Computed properties of In2GaAlO4 (P-6m2)

In2GaAlO4 was derived from Cu2GaAlO4 (P-6m2; itself made from CuGaO2 by substitution) by replacing Cu by In.

We optimised the atoms and lattice with plane-wave PBE in VASP, keeping the symmetry. For comparison we relaxed it with the machine-learned potential MACE-MPA-0.

Computing times, on virtual CPUs of a shared server
Method | k-points | One run
PBE (VASP) | 10×10×1 | 5.9 min on 1 CPU
r2SCAN (VASP) | 10×10×1 | 22 min on 4 CPUs
MACE-MPA-0 | n/a | under 1 s on 1 CPU
One run is the wall time to compute the 16-atom cell from scratch, at fixed geometry with those k-points, plus any analysis of its bands, orbitals and charges, which differs between methods.

The crystal is hexagonal (P-6m2). Its primitive cell in extended XYZ format, in Å:
16
Lattice="2.9838 0 0 -1.4919 2.5841 0 0 0 26.2942" pbc="T T T"
O 0 1.723 2.294
O 1.492 0.861 8.779
O 0 1.723 24
O 1.492 0.861 4.2
O 0 1.723 15.432
O 1.492 0.861 22.094
O 0 1.723 10.862
O 1.492 0.861 17.515
Al 0 0 23.047
Al 0 0 3.247
In 1.492 0.861 6.494
In 0 1.723 0
In 1.492 0.861 19.8
In 0 1.723 13.147
Ga 0 0 9.821
Ga 0 0 16.473

Al has 6 O at 1.97 Å; Ga has 6 O at 2.01 Å.

Property | Method and value
Formation energy (eV/atom) | PBE gives −1.772, MACE-MPA-0 gives −1.856
Volume per atom (Å³) | PBE gives 12.67, MACE-MPA-0 gives 12.97
Bulk modulus (GPa) | MACE-MPA-0 gives 131

It has no band gap in PBE.

At 0 K, MACE-MPA-0 finds no imaginary vibration in a supercell of 64 atoms.